Relaxed structures: Sc2TaVAl2As2

Hydrostatic pressure was applied to Sc2TaVAl2As2. The atoms and the lattice relaxed at each pressure.

Sc2TaVAl2As2 (Pm), relaxed in PBEsol (VASP):
{"group": "Pm", "cell": {"a": 5.22, "b": 3.759, "c": 6.796, "beta": 90.39}, "sites": [["Al", "1a", 0.6505, 0, 0.0595], ["Al", "1b", 0.1509, 0.5, 0.4536], ["As", "1a", 0.8506, 0, 0.5337], ["As", "1b", 0.3535, 0.5, 0.9556], ["Sc", "1a", 0.1285, 0, 0.1703], ["Sc", "1a", 0.374, 0, 0.6787], ["Ta", "1b", 0.8672, 0.5, 0.82], ["V", "1b", 0.6248, 0.5, 0.3287]]}

Sc2TaVAl2As2 (Pm), at 1.5 GPa, relaxed in PBEsol (VASP):
{"group": "Pm", "cell": {"a": 5.202, "b": 3.748, "c": 6.757, "beta": 90.46}, "sites": [["Al", "1a", 0.6504, 0, 0.0599], ["Al", "1b", 0.1509, 0.5, 0.4534], ["As", "1a", 0.8506, 0, 0.5333], ["As", "1b", 0.3539, 0.5, 0.9559], ["Sc", "1a", 0.1286, 0, 0.1702], ["Sc", "1a", 0.3741, 0, 0.6783], ["Ta", "1b", 0.867, 0.5, 0.8204], ["V", "1b", 0.6245, 0.5, 0.3286]]}

Sc2TaVAl2As2 (Pm), at 3 GPa, relaxed in PBEsol (VASP):
{"group": "Pm", "cell": {"a": 5.184, "b": 3.738, "c": 6.723, "beta": 90.51}, "sites": [["Al", "1a", 0.6503, 0, 0.0603], ["Al", "1b", 0.151, 0.5, 0.4532], ["As", "1a", 0.8506, 0, 0.533], ["As", "1b", 0.3542, 0.5, 0.9561], ["Sc", "1a", 0.1286, 0, 0.1701], ["Sc", "1a", 0.3741, 0, 0.6781], ["Ta", "1b", 0.8669, 0.5, 0.8207], ["V", "1b", 0.6243, 0.5, 0.3285]]}

Sc2TaVAl2As2 (Pm), at 6 GPa, relaxed in PBEsol (VASP):
{"group": "Pm", "cell": {"a": 5.15, "b": 3.717, "c": 6.662, "beta": 90.62}, "sites": [["Al", "1a", 0.6502, 0, 0.0609], ["Al", "1b", 0.151, 0.5, 0.4528], ["As", "1a", 0.8506, 0, 0.5325], ["As", "1b", 0.3548, 0.5, 0.9565], ["Sc", "1a", 0.1288, 0, 0.17], ["Sc", "1a", 0.374, 0, 0.6777], ["Ta", "1b", 0.8668, 0.5, 0.8213], ["V", "1b", 0.6238, 0.5, 0.3283]]}
